Crystal record: PdCo2AsTe (P21/m)

PdCo2AsTe was derived from PdNi2AsTe (P21/m) by replacing Ni by Co.

The geometry is from r2SCAN (VASP, 500 eV cutoff) under symmetry constraints. Values from PBEsol (VASP), the machine-learned potential SevenNet-0 and SG4 (VASP) follow a separate relaxation.

Computing times, on virtual CPUs of a shared Intel Xeon server
Method | k-points | One run
r2SCAN (VASP) | 5×8×4 | not given
PBEsol (VASP) | 5×8×4 | not given
SG4 (VASP) | 5×8×4 | not given
SevenNet-0 | n/a | under 1 s on 1 CPU
PBEsol+DMFT (w2dynamics) | 10×6×6 | 11 min on 16 CPUs
One run is the wall time to compute the 10-atom cell from scratch, at fixed geometry with those k-points, plus any analysis of its bands, orbitals and charges, which differs between methods. DMFT's k-points and times are for primitive cells, which can have fewer atoms, and one run covers its bands and all the iterations of its loop.

The properties listed below are for a state with no moment on Co. SG4 is a GGA for solids, built on the semiclassical atom's expansion to fourth order. The density of states is a broadened average over interpolated bands, and can be 20% or more from the value at the Fermi level itself.

Property | r2SCAN | PBEsol | SevenNet-0 | SG4
Formation energy (eV/atom) | −0.189 | −0.297 | −0.288 | n/a
Volume per atom (Å³) | 16.49 | 16.00 | 17.27 | 15.87
Bulk modulus (GPa) | n/a | n/a | 89 | n/a
Density of states at E_F (states/eV per atom) | 0.45 | 0.46 | n/a | 0.45

It has no band gap in r2SCAN, and the states at the Fermi level are mainly Co d. Dynamical mean-field theory (PBEsol+DMFT in w2dynamics; U = 7.3 eV and J = 0.88 eV on Co d; U = 5.1 eV and J = 0.7 eV on Pd d; a static U of 2 eV on As p and 2 eV on Te p) describes the paramagnet at 600 K. Such results depend on U and J, and some true Mott insulators stay metals. The paramagnet is a Fermi liquid. It has a mass enhancement of 1.3 and no large unscreened d moment.

At 0 K, SevenNet-0 finds no imaginary vibration in a supercell of 40 atoms.

{"space_group": "P21/m (No. 11)", "abc_angstrom": [5.936, 3.751, 7.407], "angles": [90, 91.55, 90], "sites": [["Co", "2e", 0.0096, 0.75, 0.1277], ["Co", "2e", 0.0066, 0.25, 0.3752], ["As", "2e", 0.2262, 0.25, 0.6374], ["Pd", "2e", 0.6404, 0.25, 0.6003], ["Te", "2e", 0.2784, 0.25, 0.117]]}